Relaxed structures: HfSnO4

One point defect at a time was put into strained HfSnO4: O vacancy (next to 2 Hf and 1 Sn); Sn vacancy; Sn-on-Hf antisite. The perfect cell has 24 atoms. Its lattice was held, and the atoms relaxed.

HfSnO4 (Cmmm), under -0.75% of biaxial strain in the (001) plane ({001} on the underlying tetragonal axes), relaxed in PBEsol (VASP):
{"group": "Cmmm", "cell": {"a": 6.723, "b": 6.774, "c": 3.211}, "sites": [["Hf", "2a", 0, 0, 0], ["O", "4h", 0.1939, 0, 0.5], ["O", "4i", 0, 0.305, 0], ["Sn", "2c", 0, 0.5, 0.5]]}

A neutral O vacancy (next to 2 Hf and 1 Sn) in HfSnO4 (Cmmm), under -0.75% of biaxial strain in the (001) plane ({001} on the underlying tetragonal axes), 24-atom cell, relaxed in PBEsol (VASP):
{"group": "Imm2", "cell": {"a": 6.774, "b": 12.843, "c": 6.723}, "sites": [["Hf", "4d", 0, 0.123, 0.9868], ["Hf", "4d", 0, 0.3686, 0.0223], ["O", "2a", 0, 0, 0.1858], ["O", "2a", 0, 0, 0.7952], ["O", "2b", 0, 0.5, 0.1661], ["O", "4d", 0, 0.245, 0.1943], ["O", "4d", 0, 0.2514, 0.8042], ["O", "8e", 0.1952, 0.3754, 0.4939], ["O", "8e", 0.1964, 0.1248, 0.4926], ["Sn", "2a", 0, 0, 0.4904], ["Sn", "2b", 0, 0.5, 0.5956], ["Sn", "4d", 0, 0.2519, 0.5]]}

A neutral Sn vacancy in HfSnO4 (Cmmm), under -0.75% of biaxial strain in the (001) plane ({001} on the underlying tetragonal axes), 24-atom cell, relaxed in PBEsol (VASP):
{"group": "P-1", "cell": {"a": 6.723, "b": 6.774, "c": 8.0, "alpha": 115.04, "beta": 114.84, "gamma": 90.0}, "sites": [["Hf", "2i", 0.1255, 0.0409, 0.7383], ["Hf", "2i", 0.3386, 0.3755, 0.2743], ["O", "2i", 0.0499, 0.8013, 0.8007], ["O", "2i", 0.0522, 0.298, 0.9555], ["O", "2i", 0.09, 0.3857, 0.8276], ["O", "2i", 0.191, 0.999, 0.5029], ["O", "2i", 0.3362, 0.5478, 0.5394], ["O", "2i", 0.3529, 0.0556, 0.2481], ["O", "2i", 0.3951, 0.6719, 0.2606], ["O", "2i", 0.432, 0.2133, 0.9931], ["Sn", "1f", 0.5, 0, 0.5], ["Sn", "2i", 0.2778, 0.73, 0.0123]]}

A neutral Sn-on-Hf antisite in HfSnO4 (Cmmm), under -0.75% of biaxial strain in the (001) plane ({001} on the underlying tetragonal axes), 24-atom cell, relaxed in PBEsol (VASP):
{"group": "Immm", "cell": {"a": 6.723, "b": 6.774, "c": 12.843}, "sites": [["Hf", "2c", 0, 0, 0.5], ["Hf", "4i", 0, 0, 0.2507], ["O", "4g", 0, 0.3058, 0], ["O", "4h", 0, 0.3043, 0.5], ["O", "8l", 0, 0.3053, 0.2505], ["O", "8m", 0.1939, 0, 0.3748], ["O", "8m", 0.1943, 0, 0.1251], ["Sn", "2a", 0, 0, 0], ["Sn", "4j", 0, 0.5, 0.1257], ["Sn", "4j", 0, 0.5, 0.3758]]}
